Relaxed structures: ZnB4Sn

In ZnB4Sn, every Sn atom was replaced by Ge, In or Pb. Each began in the structure of ZnB4Sn, and the atoms and the lattice relaxed within its symmetry.

ZnB4Ge (Pmmm), held on the lattice of ZnB4Sn, relaxed in PBEsol (VASP):
{"group": "Pmmm", "cell": {"a": 3.094, "b": 3.781, "c": 5.369}, "sites": [["B", "2r", 0, 0.5, 0.3356], ["B", "2t", 0.5, 0.5, 0.1696], ["Ge", "1a", 0, 0, 0], ["Zn", "1d", 0.5, 0, 0.5]]}
